Hexagonal NbMo2C3 from first principles

NbMo2C3 was derived from MoC (P-6m2) by replacing 33.3% of the Mo by Nb in an ordered pattern.

How was it computed?
r2SCAN: meta-GGA DFT (our DFT code), gave the structure
HSE06: hybrid DFT (our DFT code), relaxed for itself
RPA@r2SCAN: random-phase approximation (VASP), at the r2SCAN geometry

Computing times, on virtual CPUs of a shared AMD EPYC server
Method | k-points | One run
r2SCAN (our DFT code) | 8×8×6 | 58 s on 1 CPU
OFR2 (VASP) | 8×8×6 | not given
HSE06 (our DFT code) | 8×8×6 | 70 s on 8 CPUs
RPA@r2SCAN (VASP) | n/a | not given
One run is the wall time to compute the 12-atom cell from scratch, at fixed geometry with those k-points, plus any analysis of its bands, orbitals and charges, which differs between methods. The RPA's time for a cell covers about twenty starts of its program, on the primitive cell and several k-meshes, which count as one run.

The formation energy's elemental references include diamond-cubic C. The RPA's numerical error is about 5 meV per atom in a crystal with a clear gap and 15 in one without, or at times three times that, so it doesn't resolve smaller differences. HSE06 tends to make a metal's bands too wide and its moments too large, so a GGA is often nearer to measurement. The density of states is a broadened average over interpolated bands, and can be 20% or more from the value at the Fermi level itself.

What does the calculation predict?
Method | Formation energy (eV/atom) | Volume per atom (Å³) | Bulk modulus (GPa) | Density of states within 0.4 eV of E_F (states/eV per atom)
r2SCAN | −0.224 | 10.73 | 332 | 0.44
HSE06 | −0.185 | 10.51 | 356 | 0.37
RPA@r2SCAN | −0.179 | n/a | n/a | n/a

It has no band gap in r2SCAN, and the states at the Fermi level are mainly Mo d, Nb d and C p. It has none in HSE06 either.

What is known of its stability?
At 0 K, PBEsol in our DFT code finds no imaginary vibration at the zone centre. Its r2SCAN energy of mixing from MoC and NbC in the P-6m2 structure is +6 meV/atom. In RPA@r2SCAN (VASP), at the r2SCAN geometry, this crystal's energy of mixing from MoC and NbC in the P-6m2 structure is 5.9 meV/atom.

Where are the atoms?
The crystal is hexagonal (P-62c). Its primitive cell in fractional coordinates:
a, b, c = 5.117, 5.117, 5.678 Å; α, β, γ = 90°, 90°, 120°
C 0.3333 0.9949 0.25
C 0.3333 0.9949 0.75
C 0.6616 0.6667 0.25
C 0.6616 0.6667 0.75
C 0.0051 0.3384 0.25
C 0.0051 0.3384 0.75
Nb 0 0 0
Nb 0.6667 0.3333 0.5
Mo 0 0 0.5
Mo 0.3333 0.6667 0
Mo 0.3333 0.6667 0.5
Mo 0.6667 0.3333 0